Relaxed structures: Ge3Ga2Te6

Biaxial strain was applied to Ge3Ga2Te6 in the (0001) plane. Positive strain is tensile. Indices refer to the conventional cell of the ordered crystal (R3m). The atoms and the rest of the lattice relaxed, so that the only stress is the imposed one.

Ge3Ga2Te6 (R3m), +2% biaxial strain in the (0001) plane, relaxed in rev-vdW-DF2 (VASP):
{"group": "R3m", "cell": {"a": 4.194, "c": 60.082}, "sites": [["Ga", "3a", 0, 0, 0], ["Ga", "3a", 0, 0, 0.7253], ["Ge", "3a", 0, 0, 0.2745], ["Ge", "3a", 0, 0, 0.4519], ["Ge", "3a", 0, 0, 0.547], ["Te", "3a", 0, 0, 0.0827], ["Te", "3a", 0, 0, 0.1895], ["Te", "3a", 0, 0, 0.3623], ["Te", "3a", 0, 0, 0.642], ["Te", "3a", 0, 0, 0.8094], ["Te", "3a", 0, 0, 0.9164]]}

Ge3Ga2Te6 (R3m), +3% biaxial strain in the (0001) plane, relaxed in rev-vdW-DF2 (VASP):
{"group": "R3m", "cell": {"a": 4.235, "c": 59.367}, "sites": [["Ga", "3a", 0, 0, 0.0001], ["Ga", "3a", 0, 0, 0.2745], ["Ge", "3a", 0, 0, 0.4532], ["Ge", "3a", 0, 0, 0.5478], ["Ge", "3a", 0, 0, 0.7256], ["Te", "3a", 0, 0, 0.0838], ["Te", "3a", 0, 0, 0.1904], ["Te", "3a", 0, 0, 0.3582], ["Te", "3a", 0, 0, 0.6377], ["Te", "3a", 0, 0, 0.8107], ["Te", "3a", 0, 0, 0.917]]}

Ge3Ga2Te6 (R3m), +3% biaxial strain in the (0001) plane, other dimensions held, relaxed in rev-vdW-DF2 (VASP):
{"group": "R3m", "cell": {"a": 4.235, "c": 61.419}, "sites": [["Ga", "3a", 0, 0, 0.2752], ["Ga", "3a", 0, 0, 0.9999], ["Ge", "3a", 0, 0, 0.4526], ["Ge", "3a", 0, 0, 0.5488], ["Ge", "3a", 0, 0, 0.725], ["Te", "3a", 0, 0, 0.0824], ["Te", "3a", 0, 0, 0.192], ["Te", "3a", 0, 0, 0.3572], ["Te", "3a", 0, 0, 0.638], ["Te", "3a", 0, 0, 0.8094], ["Te", "3a", 0, 0, 0.9184]]}
